Trigonal RbK2Cu3Bi2 from first principles

This crystal was built from RbK2Cu3As2 (R-3m) by replacing As by Bi.

Our DFT code relaxed the cell in HSE06, with our DFT code's soft PAW datasets, plane waves to 420 eV, Gaussian smearing of 0.02 eV, and energies, forces and stresses corrected to twice the k-points along each axis by r2SCAN's change. That geometry also served for the hybrid DD-PBE0+SOC (our DFT code). A copy was also relaxed with r2SCAN (our DFT code) and the machine-learned potential PET-MAD-S 1.6.

Computing times, on virtual CPUs of a shared AMD EPYC server
Method | k-points | One run
HSE06 (our DFT code) | 4×4×4 | 89 s on 2 CPUs
r2SCAN (our DFT code) | 6×6×6 | 69 s on 1 CPU
mBJ (VASP) | 6×6×6 | not given
TASK (GPAW) | 6×6×6 | not given
DD-PBE0+SOC (our DFT code) | 3×3×3 | 2.3 min on 4 CPUs
PET-MAD-S 1.6 | n/a | under 1 s on 1 CPU
One run is the wall time to compute the 8-atom cell from scratch, at fixed geometry with those k-points, plus any analysis of its bands, orbitals and charges, which differs between methods. One run of DD-PBE0+SOC (our DFT code) leaves out the run for its permittivity. Semilocal runs correct the energies, forces and stresses of HSE06 (our DFT code) for a coarse k-mesh, and a single run's time leaves them out.

DD-PBE0 is a dielectric-dependent global hybrid on PBE, whose share of exact exchange is 1/ε∞. By the cell's electronic permittivity in r2SCAN, 1/ε∞ is 12.6%.

The crystal is trigonal (R-3m). Its primitive cell in POSCAR format:
RbK2Cu3Bi2
1.0
-6.2074 0 0
3.1037 -5.3758 0
3.1037 1.7919 7.4745
K Cu Bi Rb
2 3 2 1
Direct
0.8318 0.4159 0.2476
0.1682 0.5841 0.7524
0.5 0.5 0.5
0 0 0.5
0.5 0 0.5
0.5029 0.2514 0.7543
0.4971 0.7486 0.2457
0 0 0

Band gap (eV): HSE06 gives 1.72, r2SCAN gives 1.31, DD-PBE0+SOC gives 1.57
Formation energy (eV/atom): HSE06 gives −0.234, r2SCAN gives −0.179, PET-MAD-S 1.6 gives −0.195
Volume per atom (Å³): HSE06 gives 31.18, r2SCAN gives 30.03, PET-MAD-S 1.6 gives 30.10
Bulk modulus (GPa): HSE06 gives 18, r2SCAN gives 20, PET-MAD-S 1.6 gives 21
Harmonic-mean electron mass (m_e): r2SCAN gives 0.343
Harmonic-mean hole mass (m_e): r2SCAN gives 0.57
Shear modulus (GPa): HSE06 gives 10, r2SCAN gives 11, PET-MAD-S 1.6 gives 11

At 0 K, PBEsol in our DFT code finds it unstable, with imaginary vibration at the zone centre (down to 52i cm⁻¹).